Relaxed structures: ScCrH2

A uniaxial stress strained ScCrH2 along [001]. Positive strain is tensile. Indices refer to the conventional cell of the ordered crystal (Pmmm). The atoms and the rest of the lattice relaxed, so that the only stress is the imposed one.

ScCrH2 (Pmmm), -1% uniaxial strain along [001], spin-polarized, relaxed in PBEsol:
{"group": "Pmmm", "cell": {"a": 2.976, "b": 3.198, "c": 4.19}, "sites": [["Cr", "1g", 0, 0.5, 0.5], ["H", "2t", 0.5, 0.5, 0.2774], ["Sc", "1b", 0.5, 0, 0]]}

ScCrH2 (Pmmm), +1% uniaxial strain along [001], spin-polarized, relaxed in PBEsol:
{"group": "Pmmm", "cell": {"a": 2.968, "b": 3.167, "c": 4.275}, "sites": [["Cr", "1g", 0, 0.5, 0.5], ["H", "2t", 0.5, 0.5, 0.2794], ["Sc", "1b", 0.5, 0, 0]]}

ScCrH2 (Pmmm), +2% uniaxial strain along [001], spin-polarized, relaxed in PBEsol:
{"group": "Pmmm", "cell": {"a": 2.963, "b": 3.151, "c": 4.317}, "sites": [["Cr", "1g", 0, 0.5, 0.5], ["H", "2t", 0.5, 0.5, 0.2804], ["Sc", "1b", 0.5, 0, 0]]}

ScCrH2 (Pmmm), +2% uniaxial strain along [001], other dimensions held, spin-polarized, relaxed in PBEsol:
{"group": "Pmmm", "cell": {"a": 2.972, "b": 3.183, "c": 4.317}, "sites": [["Cr", "1g", 0, 0.5, 0.5], ["H", "2t", 0.5, 0.5, 0.2792], ["Sc", "1b", 0.5, 0, 0]]}
